Relaxed structures: Sn2Ge3

In Sn2Ge3, every Sn atom was replaced by Si or Pb. Each began in the structure of Sn2Ge3, and the atoms and the lattice relaxed within its symmetry.

Sn2Ge3 (C2/m), relaxed in r2SCAN:
{"group": "C2/m", "cell": {"a": 14.078, "b": 4.275, "c": 10.455, "beta": 119.1}, "sites": [["Ge", "4i", 0.01, 0, 0.8886], ["Ge", "4i", 0.2018, 0, 0.9352], ["Ge", "4i", 0.2038, 0, 0.7003], ["Sn", "4i", 0.0964, 0.5, 0.2614], ["Sn", "4i", 0.1104, 0.5, 0.5404]]}

Sn2Ge3 (C2/m), relaxed in PBEsol:
{"group": "C2/m", "cell": {"a": 14.049, "b": 4.268, "c": 10.432, "beta": 119.1}, "sites": [["Ge", "4i", 0.0102, 0, 0.8887], ["Ge", "4i", 0.202, 0, 0.9358], ["Ge", "4i", 0.2038, 0, 0.7005], ["Sn", "4i", 0.0964, 0.5, 0.2615], ["Sn", "4i", 0.1105, 0.5, 0.5404]]}

Si2Ge3 (C2/m), relaxed in r2SCAN:
{"group": "C2/m", "cell": {"a": 13.063, "b": 3.944, "c": 9.646, "beta": 119.49}, "sites": [["Ge", "4i", 0.0034, 0, 0.1294], ["Ge", "4i", 0.1989, 0, 0.6675], ["Ge", "4i", 0.1996, 0, 0.9222], ["Si", "4i", 0.0971, 0.5, 0.5208], ["Si", "4i", 0.1007, 0.5, 0.2791]]}

Si2Ge3 (C2/m), relaxed in PBEsol:
{"group": "C2/m", "cell": {"a": 13.053, "b": 3.942, "c": 9.637, "beta": 119.5}, "sites": [["Ge", "4i", 0.0036, 0, 0.1296], ["Ge", "4i", 0.1989, 0, 0.6669], ["Ge", "4i", 0.1996, 0, 0.9219], ["Si", "4i", 0.0969, 0.5, 0.5207], ["Si", "4i", 0.1007, 0.5, 0.2792]]}

Pb2Ge3 (C2/m), relaxed in PBEsol:
{"group": "C2/m", "cell": {"a": 14.316, "b": 4.368, "c": 10.72, "beta": 118.27}, "sites": [["Ge", "4i", 0.0151, 0, 0.8956], ["Ge", "4i", 0.2032, 0, 0.9407], ["Ge", "4i", 0.2053, 0, 0.7118], ["Pb", "4i", 0.0947, 0.5, 0.2581], ["Pb", "4i", 0.115, 0.5, 0.5479]]}

Pb2Ge3 (C2/m), held on the lattice of Sn2Ge3, relaxed in r2SCAN:
{"group": "C2/m", "cell": {"a": 14.078, "b": 4.275, "c": 10.455, "beta": 119.11}, "sites": [["Ge", "4i", 0.0152, 0, 0.8953], ["Ge", "4i", 0.2029, 0, 0.941], ["Ge", "4i", 0.2051, 0, 0.7116], ["Pb", "4i", 0.0954, 0.5, 0.2577], ["Pb", "4i", 0.1145, 0.5, 0.5464]]}

Pb2Ge3 (C2/m), held on the lattice of Sn2Ge3, relaxed in PBEsol:
{"group": "C2/m", "cell": {"a": 14.049, "b": 4.268, "c": 10.432, "beta": 119.1}, "sites": [["Ge", "4i", 0.0152, 0, 0.8952], ["Ge", "4i", 0.2031, 0, 0.9424], ["Ge", "4i", 0.2045, 0, 0.712], ["Pb", "4i", 0.096, 0.5, 0.2578], ["Pb", "4i", 0.1147, 0.5, 0.5462]]}
